Relaxed structures: Sr2ZrTiO6

In Sr2ZrTiO6, every Ti atom was replaced by Nb, Sn or Hf. Each began in the structure of Sr2ZrTiO6, and the atoms and the lattice relaxed within its symmetry.

Sr2ZrSnO6 (P4/mmm), unstable to distortion according to a learned potential, relaxed in PBE (VASP):
{"group": "P4/mmm", "cell": {"a": 5.844, "c": 4.162}, "sites": [["O", "1b", 0, 0, 0.5], ["O", "1d", 0.5, 0.5, 0.5], ["O", "4j", 0.2512, 0.2512, 0], ["Sn", "1c", 0.5, 0.5, 0], ["Sr", "2e", 0, 0.5, 0.5], ["Zr", "1a", 0, 0, 0]]}

Sr2ZrHfO6 (P4/mmm), held on the lattice of Sr2ZrTiO6, relaxed in PBE (VASP):
{"group": "P4/mmm", "cell": {"a": 5.725, "c": 4.085}, "sites": [["Hf", "1c", 0.5, 0.5, 0], ["O", "1b", 0, 0, 0.5], ["O", "1d", 0.5, 0.5, 0.5], ["O", "4j", 0.251, 0.251, 0], ["Sr", "2e", 0, 0.5, 0.5], ["Zr", "1a", 0, 0, 0]]}
